Relaxed structures: Sc2Te3

In Sc2Te3, one Te atom in 24 (site 1 of 6) was replaced by S, As or Bi. All runs used one cell of 40 atoms, in which the atoms and the lattice relaxed.

Sc2Te3 (P-1), relaxed in r2SCAN (our DFT code):
{"group": "P-1", "cell": {"a": 7.178, "b": 7.186, "c": 13.819, "alpha": 95.02, "beta": 94.87, "gamma": 119.96}, "sites": [["Sc", "1a", 0, 0, 0], ["Sc", "1h", 0.5, 0.5, 0.5], ["Sc", "2i", 0.1637, 0.8304, 0.491], ["Sc", "2i", 0.2507, 0.9178, 0.7537], ["Sc", "2i", 0.3356, 0.6709, 0], ["Te", "2i", 0.0396, 0.3732, 0.1237], ["Te", "2i", 0.1212, 0.1312, 0.3758], ["Te", "2i", 0.2133, 0.5515, 0.6241], ["Te", "2i", 0.2918, 0.2905, 0.8763], ["Te", "2i", 0.376, 0.0416, 0.1259], ["Te", "2i", 0.4694, 0.7964, 0.3759]]}

Sc2Te3 (P-1), relaxed in PBEsol (our DFT code):
{"group": "P-1", "cell": {"a": 7.011, "b": 7.029, "c": 13.595, "alpha": 95.04, "beta": 94.78, "gamma": 119.9}, "sites": [["Sc", "1a", 0, 0, 0], ["Sc", "1h", 0.5, 0.5, 0.5], ["Sc", "2i", 0.1653, 0.8316, 0.4951], ["Sc", "2i", 0.2503, 0.9185, 0.7561], ["Sc", "2i", 0.3367, 0.6732, 0], ["Te", "2i", 0.0466, 0.3806, 0.1264], ["Te", "2i", 0.125, 0.1276, 0.3725], ["Te", "2i", 0.2114, 0.5458, 0.6275], ["Te", "2i", 0.2914, 0.296, 0.8736], ["Te", "2i", 0.3704, 0.0428, 0.1294], ["Te", "2i", 0.4623, 0.7909, 0.3726]]}

Sc2Te3 (P-1), relaxed in SOGGA11 (VASP):
{"group": "P-1", "cell": {"a": 7.178, "b": 7.191, "c": 14.247, "alpha": 94.85, "beta": 94.78, "gamma": 119.94}, "sites": [["Sc", "1a", 0, 0, 0], ["Sc", "1h", 0.5, 0.5, 0.5], ["Sc", "2i", 0.163, 0.8298, 0.4893], ["Sc", "2i", 0.2518, 0.918, 0.7542], ["Sc", "2i", 0.3341, 0.6679, 0], ["Te", "2i", 0.0366, 0.3698, 0.1208], ["Te", "2i", 0.118, 0.1352, 0.379], ["Te", "2i", 0.2154, 0.5578, 0.621], ["Te", "2i", 0.2924, 0.289, 0.8791], ["Te", "2i", 0.3778, 0.0405, 0.1226], ["Te", "2i", 0.4776, 0.8018, 0.379]]}

Sc2Te3 (P-1), relaxed in r2SCAN+D3(BJ)-ATM (our DFT code):
{"group": "P-1", "cell": {"a": 7.13, "b": 7.138, "c": 13.715, "alpha": 95.03, "beta": 94.87, "gamma": 119.96}, "sites": [["Sc", "1a", 0, 0, 0], ["Sc", "1h", 0.5, 0.5, 0.5], ["Sc", "2i", 0.164, 0.8306, 0.4918], ["Sc", "2i", 0.2507, 0.9179, 0.7541], ["Sc", "2i", 0.3358, 0.6713, 0], ["Te", "2i", 0.042, 0.3756, 0.1248], ["Te", "2i", 0.1225, 0.1301, 0.3746], ["Te", "2i", 0.213, 0.5497, 0.6253], ["Te", "2i", 0.2915, 0.2921, 0.8752], ["Te", "2i", 0.3743, 0.042, 0.127], ["Te", "2i", 0.4669, 0.7944, 0.3747]]}

Sc2Te3 (P-1), relaxed in HSE06 (our DFT code):
{"group": "P-1", "cell": {"a": 7.157, "b": 7.168, "c": 13.785, "alpha": 95.06, "beta": 94.84, "gamma": 119.95}, "sites": [["Sc", "1a", 0, 0, 0], ["Sc", "1h", 0.5, 0.5, 0.5], ["Sc", "2i", 0.1637, 0.8303, 0.4908], ["Sc", "2i", 0.2505, 0.9179, 0.7537], ["Sc", "2i", 0.3361, 0.6721, 0], ["Te", "2i", 0.0395, 0.3732, 0.1236], ["Te", "2i", 0.1214, 0.1317, 0.3759], ["Te", "2i", 0.2136, 0.5522, 0.624], ["Te", "2i", 0.2919, 0.2905, 0.8765], ["Te", "2i", 0.3761, 0.0417, 0.1263], ["Te", "2i", 0.4704, 0.7964, 0.376]]}

S substituting for Te (site 1 of 6) in Sc2Te3 (P-1), 1 in 24, relaxed in r2SCAN (our DFT code):
40
Lattice="-3.5658 6.1765 -0.0358 -10.7509 -6.206 -0.0015 2.4246 4.0754 13.5404" pbc="T T T"
Sc -7.156 -4.119 0.01
Sc -10.853 -2.115 0.023
Sc -3.604 -2.07 0.015
Sc -7.158 -0.013 -0.015
Sc -3.491 2.137 0.027
Sc -0.112 0.195 0.163
S -1.304 2.259 1.425
Te -8.373 -2.066 1.681
Te -11.973 -0.002 1.701
Te -4.772 0.011 1.684
Te -8.35 2.043 1.68
Te -4.761 4.166 1.706
Sc -2.281 3.95 3.212
Sc -5.964 -2.08 3.326
Te -10.747 -2.193 5.02
Te -3.532 2.035 5.023
Te -10.708 2.054 5.043
Te -7.177 4.02 5.045
Te -3.46 6.063 5.022
Te -7.089 -0.072 5.079
Sc -9.534 -0.074 6.631
Sc -5.898 6.106 6.602
Sc -5.922 2.002 6.743
Sc -2.342 8.17 6.718
Sc -2.339 4.053 6.83
Sc -9.516 4.06 6.86
Te -8.314 1.94 8.435
Te -1.153 1.944 8.446
Te -4.767 4.072 8.429
Te -1.115 6.154 8.433
Te -8.404 -2.097 8.454
Te -4.682 -0.02 8.45
Sc -9.546 -0.02 10.209
Sc -5.908 6.101 10.185
Te -3.537 1.998 11.833
Te -10.751 2.072 11.828
Te -7.165 -0.055 11.886
Te -7.131 4.049 11.852
Te 0.043 4.11 11.891
Te -3.522 6.13 11.856

S substituting for Te (site 1 of 6) in Sc2Te3 (P-1), 1 in 24, relaxed in PBEsol (our DFT code):
40
Lattice="-3.4816 6.0308 -0.0336 -10.5276 -6.0774 -0.0014 2.3759 3.988 13.3269" pbc="T T T"
Sc -7 -4.028 0.013
Sc -10.622 -2.082 0.02
Sc -3.538 -2.03 0.018
Sc -7.005 -0.022 -0.016
Sc -3.411 2.082 0.024
Sc -0.101 0.176 0.148
S -1.253 2.172 1.417
Te -8.237 -2.027 1.69
Te -11.688 0.016 1.715
Te -4.651 0.043 1.694
Te -8.145 1.947 1.7
Te -4.695 4.058 1.719
Sc -2.225 3.855 3.128
Sc -5.845 -2.03 3.242
Te -10.479 -2.133 4.903
Te -3.465 1.947 4.908
Te -10.488 1.961 4.919
Te -6.984 3.94 4.921
Te -3.407 5.942 4.904
Te -6.976 -0.045 4.957
Sc -9.336 -0.078 6.586
Sc -5.792 1.953 6.639
Sc -5.763 5.96 6.555
Sc -2.283 7.982 6.616
Sc -9.31 3.959 6.699
Sc -2.279 3.956 6.675
Te -8.125 1.927 8.346
Te -4.623 3.944 8.344
Te -8.197 -2.082 8.368
Te -4.618 -0.041 8.362
Te -1.118 1.934 8.362
Te -1.124 5.997 8.351
Sc -9.342 -0.027 10.086
Sc -5.771 5.947 10.059
Te -3.481 1.988 11.602
Te -10.548 2.062 11.608
Te -6.999 3.913 11.629
Te -3.398 5.99 11.634
Te -6.965 -0.061 11.655
Te 0.024 3.978 11.66

S substituting for Te (site 1 of 6) in Sc2Te3 (P-1), 1 in 24, relaxed in SOGGA11 (VASP):
40
Lattice="-3.5633 6.1716 -0.0332 -10.7527 -6.2066 -0.0015 2.4224 4.0802 13.9476" pbc="T T T"
Sc -7.168 -4.13 0.017
Sc -10.842 -2.128 0.043
Sc -3.59 -2.067 0.022
Sc -7.157 -0.017 -0.013
Sc -3.488 2.12 0.048
Sc -0.097 0.169 0.136
S -1.297 2.248 1.465
Te -8.357 -2.061 1.699
Te -11.968 -0.022 1.722
Te -4.786 -0.001 1.702
Te -8.355 2.049 1.702
Te -4.749 4.151 1.727
Sc -2.286 3.957 3.292
Sc -5.964 -2.083 3.421
Te -10.783 -2.19 5.214
Te -10.709 2.098 5.231
Te -3.543 2.083 5.219
Te -7.219 4.001 5.236
Te -3.426 6.042 5.186
Te -7.061 -0.088 5.264
Sc -9.537 -0.066 6.809
Sc -5.895 6.107 6.77
Sc -5.924 2.004 6.95
Sc -2.348 8.174 6.913
Sc -9.522 4.065 7.086
Sc -2.339 4.056 7.052
Te -8.323 1.904 8.649
Te -4.795 4.102 8.64
Te -1.086 6.178 8.646
Te -8.447 -2.07 8.666
Te -4.636 0 8.659
Te -1.163 1.904 8.656
Sc -9.557 -0.01 10.522
Sc -5.905 6.098 10.508
Te -3.528 1.981 12.234
Te -10.75 2.066 12.242
Te -7.18 -0.055 12.278
Te -7.127 4.051 12.258
Te 0.049 4.122 12.285
Te -3.525 6.129 12.262

S substituting for Te (site 1 of 6) in Sc2Te3 (P-1), 1 in 24, relaxed in r2SCAN+D3(BJ)-ATM (our DFT code):
40
Lattice="-3.5411 6.1335 -0.0357 -10.6814 -6.1657 -0.0014 2.4095 4.0478 13.4409" pbc="T T T"
Sc -7.109 -4.092 0.01
Sc -10.778 -2.103 0.023
Sc -3.581 -2.057 0.015
Sc -7.111 -0.014 -0.016
Sc -3.469 2.119 0.027
Sc -0.106 0.185 0.156
S -1.287 2.23 1.423
Te -8.332 -2.054 1.683
Te -11.887 0.007 1.703
Te -4.734 0.022 1.686
Te -8.287 2.015 1.682
Te -4.742 4.137 1.709
Sc -2.263 3.92 3.184
Sc -5.926 -2.066 3.298
Te -10.663 -2.176 4.968
Te -7.055 -0.062 5.027
Te -10.64 2.025 4.99
Te -3.512 2.006 4.971
Te -7.117 3.996 4.993
Te -3.447 6.031 4.966
Sc -9.473 -0.075 6.595
Sc -5.857 6.064 6.565
Sc -5.882 1.988 6.694
Sc -2.326 8.114 6.669
Sc -9.454 4.031 6.799
Sc -2.323 4.026 6.767
Te -8.34 -2.094 8.409
Te -4.665 -0.025 8.405
Te -8.255 1.939 8.389
Te -1.143 1.945 8.401
Te -4.724 4.034 8.383
Te -1.121 6.108 8.388
Sc -9.483 -0.021 10.141
Sc -5.867 6.057 10.115
Te -3.52 1.995 11.732
Te -10.689 2.07 11.731
Te -7.09 4.008 11.75
Te -7.103 -0.057 11.781
Te 0.037 4.069 11.787
Te -3.484 6.087 11.754

S substituting for Te (site 1 of 6) in Sc2Te3 (P-1), 1 in 24, relaxed in HSE06 (our DFT code):
40
Lattice="-3.5558 6.1587 -0.0347 -10.7274 -6.192 0.0005 2.4172 4.0657 13.5065" pbc="T T T"
Sc -7.132 -4.107 0.01
Sc -10.835 -2.112 0.025
Sc -3.602 -2.07 0.014
Sc -7.141 -0.015 -0.015
Sc -3.478 2.135 0.028
Sc -0.109 0.19 0.161
S -1.303 2.258 1.424
Te -8.352 -2.063 1.675
Te -11.944 -0.003 1.702
Te -4.761 0.008 1.679
Te -8.33 2.035 1.681
Te -4.751 4.155 1.704
Sc -2.277 3.941 3.205
Sc -5.954 -2.075 3.321
Te -10.725 -2.191 5.013
Te -10.686 2.05 5.033
Te -3.529 2.032 5.014
Te -7.164 4.005 5.034
Te -3.447 6.043 5.011
Te -7.072 -0.073 5.069
Sc -9.513 -0.075 6.616
Sc -5.884 6.088 6.585
Sc -5.909 1.996 6.728
Sc -2.335 8.147 6.702
Sc -9.495 4.046 6.847
Sc -2.332 4.04 6.816
Te -8.389 -2.094 8.434
Te -4.669 -0.019 8.428
Te -8.293 1.928 8.415
Te -1.148 1.932 8.425
Te -4.759 4.059 8.409
Te -1.11 6.139 8.413
Sc -9.524 -0.023 10.185
Sc -5.893 6.082 10.159
Te -3.531 1.993 11.798
Te -10.729 2.066 11.798
Te -7.114 4.037 11.824
Te -3.515 6.112 11.829
Te -7.152 -0.056 11.862
Te 0.042 4.102 11.865

As substituting for Te (site 1 of 6) in Sc2Te3 (P-1), 1 in 24, relaxed in r2SCAN (our DFT code):
40
Lattice="-3.5575 6.161 -0.0229 -10.7374 -6.1972 -0.0016 2.4105 4.089 13.5954" pbc="T T T"
Sc -7.157 -4.129 0.005
Sc -10.84 -2.144 0.041
Sc -7.145 -0.02 -0.012
Sc -3.46 2.119 0.044
Sc -7.138 4.095 -0.014
Sc -0.106 0.185 0.136
As -1.249 2.163 1.557
Te -8.35 -2.065 1.688
Te -11.939 0.004 1.698
Te -4.771 -0.001 1.69
Te -8.336 2.034 1.691
Te -4.771 4.146 1.703
Sc -2.283 3.953 3.178
Sc -5.962 -2.069 3.307
Te -10.741 -2.16 5.066
Te -7.092 -0.059 5.1
Te -10.7 2.057 5.075
Te -3.547 2.051 5.071
Te -7.171 4.031 5.079
Te -3.477 6.086 5.058
Sc -9.529 -0.064 6.679
Sc -5.897 6.119 6.652
Sc -5.92 2.013 6.781
Sc -2.352 8.175 6.759
Sc -9.51 4.061 6.888
Sc -2.348 4.073 6.853
Te -8.391 -2.084 8.493
Te -4.69 -0.013 8.491
Te -8.311 1.953 8.476
Te -1.166 1.967 8.491
Te -4.768 4.083 8.477
Te -1.123 6.161 8.48
Sc -9.54 -0.012 10.292
Sc -5.906 6.104 10.269
Te -7.142 -0.036 11.903
Te -3.545 2.014 11.883
Te -10.735 2.067 11.865
Te -7.124 4.055 11.903
Te 0.02 4.102 11.908
Te -3.526 6.129 11.906

As substituting for Te (site 1 of 6) in Sc2Te3 (P-1), 1 in 24, relaxed in PBEsol (our DFT code):
40
Lattice="-3.4819 6.0308 -0.0198 -10.5319 -6.0793 -0.0022 2.3649 4.0117 13.3584" pbc="T T T"
Sc -7.008 -4.041 0.006
Sc -10.633 -2.113 0.039
Sc -3.526 -2.033 0.01
Sc -7.004 -0.028 -0.009
Sc -3.384 2.075 0.043
Sc -0.089 0.155 0.109
As -1.201 2.081 1.563
Te -8.229 -2.029 1.691
Te -11.687 0.026 1.705
Te -4.658 0.032 1.694
Te -8.15 1.95 1.706
Te -4.71 4.057 1.709
Sc -2.244 3.885 3.125
Sc -5.851 -2.024 3.235
Te -10.498 -2.107 4.937
Te -10.498 1.976 4.946
Te -3.484 1.974 4.944
Te -6.995 3.956 4.95
Te -3.429 5.982 4.929
Te -6.985 -0.032 4.972
Sc -9.347 -0.066 6.607
Sc -5.776 5.988 6.583
Sc -2.299 8.008 6.645
Sc -5.802 1.969 6.665
Sc -9.322 3.975 6.725
Sc -2.296 3.987 6.695
Te -8.203 -2.069 8.387
Te -4.629 -0.028 8.385
Te -8.141 1.943 8.37
Te -1.134 1.958 8.385
Te -4.639 3.969 8.372
Te -1.133 6.022 8.377
Sc -9.354 -0.016 10.126
Sc -5.782 5.969 10.109
Te -3.495 2.008 11.633
Te -10.549 2.062 11.624
Te -6.963 -0.036 11.657
Te -7.004 3.932 11.67
Te 0.001 3.987 11.664
Te -3.41 6.005 11.673

As substituting for Te (site 1 of 6) in Sc2Te3 (P-1), 1 in 24, relaxed in SOGGA11 (VASP):
40
Lattice="-3.5467 6.143 -0.0275 -10.6974 -6.1747 -0.0023 2.4049 4.0698 14.084" pbc="T T T"
Sc -7.144 -4.119 0.003
Sc -10.778 -2.119 0.042
Sc -3.556 -2.05 0.007
Sc -7.12 -0.019 -0.011
Sc -3.472 2.102 0.046
Sc -0.093 0.161 0.109
As -1.245 2.157 1.588
Te -8.307 -2.055 1.711
Te -11.906 0.001 1.713
Te -4.761 -0.01 1.713
Te -8.315 2.044 1.703
Te -4.745 4.139 1.718
Sc -2.277 3.943 3.289
Sc -5.937 -2.068 3.429
Te -10.736 -2.168 5.291
Te -7.032 -0.082 5.321
Te -10.656 2.093 5.295
Te -3.529 2.085 5.297
Te -7.185 3.997 5.3
Te -3.425 6.038 5.269
Sc -9.494 -0.061 6.894
Sc -5.874 6.097 6.861
Sc -5.898 2.005 7.024
Sc -2.345 8.148 6.998
Sc -2.336 4.056 7.126
Sc -9.478 4.052 7.155
Te -8.287 1.906 8.735
Te -4.782 4.094 8.737
Te -1.085 6.16 8.743
Te -8.397 -2.052 8.756
Te -4.625 0.004 8.75
Te -1.167 1.915 8.755
Sc -5.884 6.084 10.637
Sc -9.509 -0.004 10.661
Te -10.692 2.056 12.339
Te -7.126 -0.035 12.363
Te -3.521 1.989 12.355
Te -7.089 4.044 12.371
Te 0.024 4.098 12.369
Te -3.518 6.102 12.375

As substituting for Te (site 1 of 6) in Sc2Te3 (P-1), 1 in 24, relaxed in r2SCAN+D3(BJ)-ATM (our DFT code):
40
Lattice="-3.5325 6.1179 -0.0223 -10.6653 -6.1558 -0.0018 2.3945 4.0619 13.4942" pbc="T T T"
Sc -7.106 -4.1 0.004
Sc -10.766 -2.13 0.04
Sc -7.097 -0.021 -0.011
Sc -3.436 2.104 0.044
Sc -7.092 4.064 -0.014
Sc -0.1 0.175 0.13
As -1.233 2.136 1.558
Te -8.308 -2.052 1.689
Te -11.852 0.014 1.701
Te -4.731 0.011 1.692
Te -8.272 2.007 1.693
Te -4.751 4.117 1.706
Sc -2.269 3.929 3.157
Sc -5.923 -2.053 3.279
Te -10.654 -2.141 5.012
Te -7.055 -0.048 5.047
Te -10.631 2.029 5.021
Te -3.526 2.024 5.017
Te -7.109 4.006 5.025
Te -3.463 6.055 5.002
Sc -9.465 -0.063 6.641
Sc -5.857 6.076 6.615
Sc -5.88 1.999 6.731
Sc -2.336 8.119 6.709
Sc -9.445 4.033 6.826
Sc -2.331 4.046 6.79
Te -8.325 -2.079 8.446
Te -4.671 -0.017 8.445
Te -8.251 1.953 8.429
Te -1.155 1.967 8.443
Te -4.724 4.044 8.43
Te -1.129 6.114 8.433
Sc -9.475 -0.013 10.219
Sc -5.864 6.06 10.197
Te -7.08 -0.036 11.799
Te -3.527 2.012 11.779
Te -10.671 2.066 11.764
Te -7.082 4.013 11.801
Te 0.013 4.062 11.805
Te -3.486 6.087 11.804

As substituting for Te (site 1 of 6) in Sc2Te3 (P-1), 1 in 24, relaxed in HSE06 (our DFT code):
40
Lattice="-3.5471 6.1419 -0.0226 -10.7265 -6.1897 0.0009 2.4077 4.0793 13.5239" pbc="T T T"
Sc -7.144 -4.12 0.006
Sc -10.832 -2.145 0.042
Sc -3.584 -2.066 0.009
Sc -7.134 -0.026 -0.01
Sc -3.451 2.116 0.044
Sc -0.104 0.181 0.13
As -1.245 2.155 1.56
Te -8.34 -2.063 1.68
Te -11.925 0.001 1.692
Te -4.766 -0.003 1.683
Te -8.323 2.024 1.686
Te -4.765 4.138 1.693
Sc -2.282 3.946 3.169
Sc -5.959 -2.066 3.299
Te -10.731 -2.163 5.042
Te -10.688 2.05 5.049
Te -3.548 2.049 5.045
Te -3.465 6.068 5.03
Te -7.082 -0.06 5.078
Te -7.164 4.013 5.053
Sc -9.516 -0.072 6.643
Sc -5.884 6.097 6.614
Sc -5.91 2.002 6.748
Sc -2.342 8.15 6.723
Sc -2.341 4.057 6.821
Sc -9.494 4.04 6.858
Te -4.677 -0.02 8.447
Te -8.293 1.931 8.435
Te -1.157 1.95 8.446
Te -4.757 4.062 8.433
Te -1.113 6.141 8.436
Te -8.382 -2.092 8.452
Sc -9.524 -0.024 10.235
Sc -5.891 6.08 10.21
Te -7.134 -0.041 11.843
Te -3.54 2.004 11.815
Te -10.723 2.056 11.8
Te -7.11 4.035 11.843
Te 0.02 4.091 11.845
Te -3.516 6.106 11.847

Bi substituting for Te (site 1 of 6) in Sc2Te3 (P-1), 1 in 24, relaxed in r2SCAN (our DFT code):
40
Lattice="-3.583 6.2065 0.0082 -10.7663 -6.2151 0.0006 2.38 4.1602 13.6246" pbc="T T T"
Sc -7.171 -0.008 0.01
Te -8.365 -2.082 1.694
Te -11.958 -0.006 1.685
Te -4.776 -0.015 1.695
Te -8.373 2.067 1.724
Te -4.779 4.14 1.685
Bi -1.163 2.015 1.815
Sc -2.391 4.141 3.334
Sc -5.986 -2.063 3.352
Te -10.821 -2.096 5.13
Te -7.129 -0.017 5.122
Te -10.776 2.136 5.128
Te -3.604 2.142 5.129
Te -7.23 4.116 5.129
Te -3.548 6.214 5.113
Sc -9.576 0.006 6.701
Sc -2.4 0.018 6.696
Sc -5.985 2.081 6.818
Sc 1.184 2.084 6.812
Sc -9.574 4.144 6.936
Sc -2.401 4.154 6.92
Te -8.434 -2.042 8.51
Te -4.745 0.041 8.508
Te -8.371 2.015 8.511
Te -1.201 2.028 8.51
Te -4.842 4.179 8.51
Te -1.154 6.251 8.509
Sc -9.576 0.007 10.273
Sc -5.988 6.222 10.273
Te -7.187 0.017 11.925
Te -10.767 2.068 11.913
Te -3.594 2.083 11.914
Te -7.172 4.162 11.942
Te -0.018 4.161 11.926
Te -3.608 6.216 11.941
Sc -8.396 -2.036 13.616
Sc -8.403 2.07 13.622
Sc -8.36 6.227 13.63
Sc -1.185 6.238 13.624
Sc -4.804 8.278 13.631

Bi substituting for Te (site 1 of 6) in Sc2Te3 (P-1), 1 in 24, relaxed in PBEsol (our DFT code):
40
Lattice="-3.5039 6.0751 0.0113 -10.5352 -6.0874 -0.0006 2.3277 4.0795 13.413" pbc="T T T"
Sc -7.014 -0.013 0.015
Te -8.23 -2.044 1.697
Te -11.678 0.024 1.691
Te -4.645 0.023 1.698
Te -8.168 1.985 1.741
Te -4.715 4.049 1.691
Bi -1.111 1.927 1.85
Sc -5.861 -2.011 3.265
Sc -2.345 4.066 3.265
Te -10.557 -2.041 5.009
Te -7.004 0.013 4.998
Te -10.551 2.057 5.006
Te -3.528 2.062 5.01
Te -7.039 4.044 5.01
Te -3.501 6.109 4.999
Sc -9.371 0.007 6.641
Sc -2.35 0.018 6.643
Sc -5.855 2.039 6.713
Sc 1.158 2.044 6.707
Sc -9.366 4.058 6.779
Sc -2.349 4.07 6.771
Te -8.225 -2.02 8.413
Te -4.679 0.027 8.418
Te -8.185 2.009 8.417
Te -1.17 2.022 8.422
Te -4.71 4.066 8.424
Te -1.163 6.11 8.419
Sc -9.37 0.004 10.137
Sc -5.854 6.086 10.148
Te -6.996 0.023 11.706
Te -10.561 2.076 11.667
Te -3.541 2.08 11.688
Te -7.041 4.038 11.733
Te -0.038 4.047 11.707
Te -3.485 6.09 11.733
Sc -8.214 -1.994 13.399
Sc -8.256 2.011 13.413
Sc -8.167 6.106 13.421
Sc -1.125 6.133 13.413
Sc -4.711 8.101 13.421

Bi substituting for Te (site 1 of 6) in Sc2Te3 (P-1), 1 in 24, relaxed in SOGGA11 (VASP):
40
Lattice="-3.5664 6.178 0.0191 -10.7643 -6.2141 -0.0019 2.377 4.1694 14.038" pbc="T T T"
Sc -10.757 -2.112 0.023
Sc -7.157 -0.029 0.027
Sc -3.553 2.048 0.034
Sc -7.151 4.09 0.019
Te -8.348 -2.104 1.721
Te -11.949 -0.035 1.71
Te -4.765 -0.039 1.727
Te -8.365 2.052 1.747
Te -4.757 4.121 1.717
Bi -1.132 1.972 1.924
Sc -5.981 -2.071 3.445
Sc -2.386 4.133 3.433
Te -3.544 6.237 5.232
Te -10.856 -2.107 5.303
Te -7.092 -0.037 5.316
Te -10.762 2.161 5.33
Te -3.602 2.187 5.304
Te -7.26 4.085 5.333
Sc -9.567 -0.006 6.885
Sc -2.401 0.037 6.862
Sc -5.976 2.073 7.028
Sc 1.168 2.092 7.003
Sc -2.411 4.179 7.113
Sc -9.562 4.122 7.179
Te -8.471 -2.03 8.726
Te -4.699 0.055 8.725
Te -8.362 1.955 8.736
Te -1.225 2.012 8.709
Te -4.856 4.2 8.719
Te -1.114 6.254 8.721
Sc -9.575 -0.001 10.598
Sc -5.965 6.211 10.607
Te -7.199 0.016 12.326
Te -10.743 2.033 12.335
Te -3.582 2.073 12.318
Te -0.008 4.172 12.335
Te -7.147 4.151 12.354
Te -3.597 6.196 12.36
Sc -8.389 -2.041 14.033
Sc -8.354 6.196 14.05

Bi substituting for Te (site 1 of 6) in Sc2Te3 (P-1), 1 in 24, relaxed in r2SCAN+D3(BJ)-ATM (our DFT code):
40
Lattice="-3.5583 6.1638 0.0089 -10.6926 -6.1726 0.0006 2.3629 4.133 13.5232" pbc="T T T"
Sc -7.122 -0.008 0.011
Te -8.323 -2.068 1.696
Te -11.868 0.006 1.688
Te -4.735 -0.001 1.697
Te -8.308 2.039 1.727
Te -4.761 4.11 1.688
Bi -1.147 1.987 1.82
Sc -5.946 -2.046 3.32
Sc -2.376 4.115 3.307
Te -10.733 -2.076 5.075
Te -7.091 -0.005 5.067
Te -10.706 2.108 5.073
Te -3.583 2.114 5.074
Te -7.167 4.092 5.074
Te -3.535 6.182 5.058
Sc -9.511 0.007 6.663
Sc -2.385 0.018 6.658
Sc -5.945 2.067 6.767
Sc 1.176 2.07 6.762
Sc -9.508 4.116 6.872
Sc -2.384 4.126 6.858
Te -8.366 -2.037 8.462
Te -4.727 0.037 8.462
Te -8.311 2.016 8.465
Te -1.19 2.029 8.463
Te -4.798 4.141 8.463
Te -1.16 6.204 8.463
Sc -9.51 0.006 10.202
Sc -5.947 6.177 10.204
Te -7.125 0.019 11.822
Te -10.703 2.07 11.806
Te -3.578 2.083 11.81
Te -7.132 4.121 11.841
Te -0.026 4.122 11.823
Te -3.568 6.175 11.84
Sc -8.338 -2.024 13.513
Sc -8.353 2.052 13.522
Sc -8.3 6.187 13.529
Sc -1.171 6.2 13.524
Sc -4.775 8.22 13.53

Bi substituting for Te (site 1 of 6) in Sc2Te3 (P-1), 1 in 24, relaxed in HSE06 (our DFT code):
40
Lattice="-3.5778 6.1935 0.0073 -10.7604 -6.2078 0.0074 2.3741 4.1483 13.5427" pbc="T T T"
Sc -10.765 -2.085 0.009
Sc -7.166 -0.012 0.014
Sc -3.574 2.069 0.005
Sc -7.186 4.104 0.011
Te -8.356 -2.078 1.687
Te -11.948 -0.007 1.68
Te -4.779 -0.019 1.691
Te -8.366 2.06 1.722
Te -4.776 4.132 1.672
Bi -1.157 2.012 1.809
Sc -5.985 -2.063 3.337
Sc -2.393 4.135 3.313
Te -10.822 -2.104 5.101
Te -7.123 -0.023 5.098
Te -10.773 2.131 5.103
Te -3.608 2.142 5.097
Te -7.234 4.099 5.104
Te -3.548 6.206 5.069
Sc -2.401 0.016 6.649
Sc -9.57 -0.001 6.66
Sc -5.983 2.072 6.781
Sc 1.181 2.076 6.769
Sc -9.569 4.129 6.906
Sc -2.402 4.142 6.881
Te -8.437 -2.049 8.466
Te -4.737 0.039 8.46
Te -8.364 1.996 8.466
Te -1.199 2.017 8.457
Te -4.84 4.169 8.456
Te -1.148 6.237 8.454
Sc -9.569 -0.005 10.219
Sc -5.983 6.206 10.212
Te -3.594 2.072 11.838
Te -7.185 0.009 11.86
Te -10.761 2.044 11.857
Te -7.168 4.146 11.869
Te -0.021 4.151 11.862
Te -3.608 6.197 11.873
Sc -8.392 -2.042 13.541
Sc -8.349 6.211 13.551
